BaTaTe3 (P63/mmc)

The starting structure is that of BaTaS3 (P6_3/mmc), with S replaced by Te.

PBEsol: plane-wave DFT (GPAW), gave the structure
PET-OMAD-S: machine-learned potential, relaxed for itself

Computing times, on virtual CPUs of a shared server
Method | k-points | One run
PBEsol (GPAW) | 5×5×6 | 2.4 min on 2 CPUs
PET-OMAD-S | n/a | under 1 s on 1 CPU
One run is the wall time to compute the 10-atom cell from scratch, at fixed geometry with those k-points, plus any analysis of its bands, orbitals and charges, which differs between methods.

A machine-learned potential finds that this structure, once disturbed, distorts and gains at least 35 meV per atom. The density of states is a broadened average over interpolated bands, and can be 20% or more from the value at the Fermi level itself. The k-mesh alone can make changes of about 3% in the density of states, so its trend here is hardly resolved.

The crystal is hexagonal (P63/mmc). Its primitive cell in JSON:
{"lattice_angstrom": [[7.6522, 0.0, 0.0], [-3.8261, 6.627, 0.0], [0.0, 0.0, 6.0843]], "species": ["Te", "Te", "Te", "Te", "Te", "Te", "Ba", "Ba", "Ta", "Ta"], "fractional": [[0.6453, 0.8227, 0.25], [0.8227, 0.6453, 0.75], [0.1773, 0.3547, 0.25], [0.8227, 0.1773, 0.75], [0.3547, 0.1773, 0.75], [0.1773, 0.8227, 0.25], [0.3333, 0.6667, 0.75], [0.6667, 0.3333, 0.25], [0.0, 0.0, 0.0], [0.0, 0.0, 0.5]]}

At 0 K, PET-OMAD-S finds it unstable, with imaginary vibration at the zone centre (down to 27i cm⁻¹).

Method | Formation energy (eV/atom) | Volume per atom (Å³) | Bulk modulus (GPa) | Density of states at E_F (states/eV per atom)
PBEsol | −0.816 | 30.85 | n/a | 0.43
PET-OMAD-S | −0.818 | 30.64 | 43 | n/a

It has no band gap in PBEsol, and the states at the Fermi level are mainly Ta d and Te p.